Relaxed structures: Hf2SnPtSe8

In Hf2SnPtSe8, a fraction x of the Hf atoms was replaced by Ti. Every composition used one cell of 12 atoms with 2 of these sites, and the atoms and the lattice relaxed.

Hf2SnPtSe8 (P2/m), relaxed in BEEF-vdW (VASP):
{"group": "P2/m", "cell": {"a": 6.551, "b": 3.797, "c": 13.348, "beta": 90.98}, "sites": [["Hf", "1a", 0, 0, 0], ["Hf", "1h", 0.5, 0.5, 0.5], ["Pt", "1c", 0, 0, 0.5], ["Se", "2m", 0.3187, 0, 0.385], ["Se", "2m", 0.3253, 0, 0.8779], ["Se", "2n", 0.1522, 0.5, 0.6087], ["Se", "2n", 0.16, 0.5, 0.1205], ["Sn", "1e", 0.5, 0.5, 0]]}

Hf2SnPtSe8 (P2/m), relaxed in vdW-DF (SIESTA):
{"group": "P2/m", "cell": {"a": 6.646, "b": 3.86, "c": 12.793, "beta": 91.04}, "sites": [["Hf", "1a", 0, 0, 0], ["Hf", "1h", 0.5, 0.5, 0.5], ["Pt", "1c", 0, 0, 0.5], ["Se", "2m", 0.3203, 0, 0.8704], ["Se", "2m", 0.321, 0, 0.3798], ["Se", "2n", 0.1549, 0.5, 0.6149], ["Se", "2n", 0.1578, 0.5, 0.1259], ["Sn", "1e", 0.5, 0.5, 0]]}

HfTiSnPtSe8 (P2/m), relaxed in rVV10 (our DFT code):
{"group": "P2/m", "cell": {"a": 6.556, "b": 3.78, "c": 11.877, "beta": 90.18}, "sites": [["Hf", "1h", 0.5, 0.5, 0.5], ["Pt", "1c", 0, 0, 0.5], ["Se", "2m", 0.3101, 0, 0.8641], ["Se", "2m", 0.3225, 0, 0.3691], ["Se", "2n", 0.1507, 0.5, 0.6241], ["Se", "2n", 0.1508, 0.5, 0.1275], ["Sn", "1e", 0.5, 0.5, 0], ["Ti", "1a", 0, 0, 0]]}

HfTiSnPtSe8 (P2/m), relaxed in BEEF-vdW (VASP) (doubtful: it relaxed to a cell whose proportions differ from the given one's by over 8%):
{"group": "P2/m", "cell": {"a": 6.498, "b": 3.734, "c": 13.244, "beta": 90.16}, "sites": [["Hf", "1h", 0.5, 0.5, 0.5], ["Pt", "1c", 0, 0, 0.5], ["Se", "2m", 0.3099, 0, 0.8787], ["Se", "2m", 0.3215, 0, 0.3824], ["Se", "2n", 0.1503, 0.5, 0.6115], ["Se", "2n", 0.1523, 0.5, 0.1164], ["Sn", "1e", 0.5, 0.5, 0], ["Ti", "1a", 0, 0, 0]]}

HfTiSnPtSe8 (P2/m), relaxed in HSE06+D3(BJ) (our DFT code):
{"group": "P2/m", "cell": {"a": 6.297, "b": 3.668, "c": 11.603, "beta": 90.68}, "sites": [["Hf", "1h", 0.5, 0.5, 0.5], ["Pt", "1c", 0, 0, 0.5], ["Se", "2m", 0.3185, 0, 0.3671], ["Se", "2m", 0.3187, 0, 0.8643], ["Se", "2n", 0.1479, 0.5, 0.6252], ["Se", "2n", 0.1535, 0.5, 0.1286], ["Sn", "1e", 0.5, 0.5, 0], ["Ti", "1a", 0, 0, 0]]}

HfTiSnPtSe8 (P2/m), relaxed in vdW-DF (SIESTA):
{"group": "P2/m", "cell": {"a": 6.593, "b": 3.801, "c": 12.733, "beta": 90.18}, "sites": [["Hf", "1h", 0.5, 0.5, 0.5], ["Pt", "1c", 0, 0, 0.5], ["Se", "2m", 0.3067, 0, 0.8712], ["Se", "2m", 0.3243, 0, 0.3773], ["Se", "2n", 0.1506, 0.5, 0.1219], ["Se", "2n", 0.1527, 0.5, 0.6173], ["Sn", "1e", 0.5, 0.5, 0], ["Ti", "1a", 0, 0, 0]]}

Ti2SnPtSe8 (P2/m), unstable to distortion according to a learned potential, relaxed in rVV10 (our DFT code):
{"group": "P2/m", "cell": {"a": 6.54, "b": 3.724, "c": 11.71, "beta": 90.07}, "sites": [["Pt", "1c", 0, 0, 0.5], ["Se", "2m", 0.3099, 0, 0.8617], ["Se", "2m", 0.3304, 0, 0.3746], ["Se", "2n", 0.1512, 0.5, 0.1311], ["Se", "2n", 0.1638, 0.5, 0.6218], ["Sn", "1e", 0.5, 0.5, 0], ["Ti", "1a", 0, 0, 0], ["Ti", "1h", 0.5, 0.5, 0.5]]}

Ti2SnPtSe8 (P2/m), unstable to distortion according to a learned potential, relaxed in HSE06+D3(BJ) (our DFT code):
{"group": "P2/m", "cell": {"a": 6.28, "b": 3.614, "c": 11.371, "beta": 90.39}, "sites": [["Pt", "1c", 0, 0, 0.5], ["Se", "2m", 0.3184, 0, 0.8612], ["Se", "2m", 0.3286, 0, 0.3728], ["Se", "2n", 0.153, 0.5, 0.1329], ["Se", "2n", 0.1617, 0.5, 0.6232], ["Sn", "1e", 0.5, 0.5, 0], ["Ti", "1a", 0, 0, 0], ["Ti", "1h", 0.5, 0.5, 0.5]]}

Ti2SnPtSe8 (P2/m), unstable to distortion according to a learned potential, relaxed in vdW-DF (SIESTA):
{"group": "P2/m", "cell": {"a": 6.593, "b": 3.742, "c": 12.579, "beta": 90.13}, "sites": [["Pt", "1c", 0, 0, 0.5], ["Se", "2m", 0.3072, 0, 0.1308], ["Se", "2m", 0.331, 0, 0.6182], ["Se", "2n", 0.1509, 0.5, 0.8755], ["Se", "2n", 0.1634, 0.5, 0.3845], ["Sn", "1e", 0.5, 0.5, 0], ["Ti", "1a", 0, 0, 0], ["Ti", "1h", 0.5, 0.5, 0.5]]}
